Relaxed structures: SnSeTe

Films of SnSeTe with (11-20) faces were cut to different thicknesses. Each has the bulk's composition, and bare surfaces. The in-plane lattice was held at the bulk's, and all atoms relaxed.

SnSeTe (P3m1), relaxed in PBEsol:
{"group": "P3m1", "cell": {"a": 4.106, "c": 5.529}, "sites": [["Se", "1a", 0, 0, 0.2965], ["Sn", "1b", "1/3", "2/3", 0.0124], ["Te", "1c", "2/3", "1/3", 0.6911]]}

The (11-20) surface of SnSeTe (P3m1), 4.1 Å film, relaxed in PBEsol:
6
Lattice="5.5279 0 0 0 7.1114 0 0 0 15.0645" pbc="T T F"
Te 1.802 5.912 6.438
Se 3.778 3.532 6.654
Sn 5.475 1.222 6.754
Sn 5.475 4.778 8.311
Se 3.778 7.088 8.411
Te 1.802 2.357 8.627

The (11-20) surface of SnSeTe (P3m1), 6.2 Å film, relaxed in PBEsol:
9
Lattice="5.5279 0 0 0 7.1114 0 0 0 17.129" pbc="T T F"
Te 1.436 5.34 6.102
Se 3.869 4.383 6.261
Sn 0.131 1.005 6.541
Se 4.146 0.051 8.565
Te 1.763 2.265 8.565
Sn 5.33 4.673 8.565
Sn 0.131 1.005 10.588
Se 3.869 4.383 10.868
Te 1.436 5.34 11.027

The (11-20) surface of SnSeTe (P3m1), 8.3 Å film, relaxed in PBEsol:
12
Lattice="5.5279 0 0 0 7.1114 0 0 0 19.1935" pbc="T T F"
Te 1.524 5.828 6.044
Sn 0.033 1.152 6.58
Se 3.428 3.596 6.779
Sn 5.487 4.781 8.282
Te 1.918 2.38 8.505
Se 4.194 0.042 8.571
Se 4.194 3.598 10.623
Te 1.918 5.935 10.688
Sn 5.487 1.226 10.912
Se 3.428 0.04 12.414
Sn 0.033 4.708 12.613
Te 1.524 2.272 13.149

The (11-20) surface of SnSeTe (P3m1), 10.3 Å film, relaxed in PBEsol:
15
Lattice="5.5279 0 0 0 7.1114 0 0 0 21.258" pbc="T T F"
Te 1.367 5.76 6.11
Sn 5.514 1.175 6.559
Se 3.508 3.619 6.793
Te 1.921 2.398 8.439
Sn 0.058 4.79 8.525
Se 4.089 0.013 8.554
Sn 5.421 1.127 10.629
Se 4.05 3.644 10.629
Te 1.838 5.945 10.629
Se 4.089 0.013 12.704
Sn 0.058 4.79 12.733
Te 1.921 2.398 12.819
Se 3.508 3.619 14.465
Sn 5.514 1.175 14.699
Te 1.367 5.76 15.148
